Crystal record: HfTi2Fe3Ir3Ga3 (Imm2)

HfTi2Fe3Ir3Ga3 was built from HfFeCoGa (F-43m) by replacing 66.7% of the Hf by Ti in an ordered pattern, then replacing Co by Ir.

Structure relaxed by r2SCAN in our DFT code. Relaxed separately: the hybrid HSE06 (our DFT code), PBEsol (our DFT code) and the machine-learned potential PET-OMat-S.

Computing times, on virtual CPUs of a shared AMD EPYC server
Method | k-points | One run
r2SCAN (our DFT code) | 8×8×8 | 2.3 min on 2 CPUs
r2SCAN (GPAW) | 8×8×8 | not given
PBEsol (our DFT code) | 8×8×8 | 2.8 min on 1 CPU
r2SCAN (our DFT code, second run) | 8×8×8 | 2.5 min on 1 CPU
HISS (our DFT code) | 5×5×5 | 72 s on 6 CPUs
HSE06 (our DFT code) | 8×8×8 | 86 s on 16 CPUs
PET-OMat-S | n/a | under 1 s on 1 CPU
One run is the wall time to compute the 12-atom cell from scratch, at fixed geometry with those k-points, plus any analysis of its bands, orbitals and charges, which differs between methods.

The properties listed below are for a state with no moment on Fe. Spin-orbit coupling is left out of the properties listed below, though the crystal holds Ir. The density of states is a broadened average over interpolated bands, and can be 20% or more from the value at the Fermi level itself.

The crystal is orthorhombic (Imm2). Its primitive cell in POSCAR format:
HfTi2Fe3Ir3Ga3
1.0
0 -3.0101 3.0101
-6.0274 0 0
-3.0137 -3.0087 -6.0187
Fe Ir Ga Ti Hf
3 3 3 2 1
Direct
0.4971 0.7577 0.9942
0.8362 0.4186 0.6724
0.1667 0.0734 0.3333
0.8365 0.9085 0.6731
0.1667 0.5939 0.3333
0.4968 0.2482 0.9936
0.6667 0.8355 0.3333
0.0009 0.4978 0.0018
0.3324 0.1662 0.6648
0.9988 0.0014 0.9976
0.3345 0.6657 0.6691
0.6667 0.3331 0.3333

Property | r2SCAN | HSE06 | PBEsol | PET-OMat-S
Band gap (eV) | 0.21 | 1.24 | 0.00 | n/a
Formation energy (eV/atom) | −0.574 | −0.571 | −0.634 | −0.601
Volume per atom (Å³) | 13.65 | 13.65 | 13.46 | 13.96
Bulk modulus (GPa) | n/a | n/a | n/a | 199
Density of states within 0.4 eV of E_F (states/eV per atom) | n/a | n/a | 0.34 | n/a

The hybrid HISS in our DFT code disagrees on the band gap, giving 1.79 eV.

At 0 K, PET-OMat-S finds no imaginary vibration in a supercell of 48 atoms.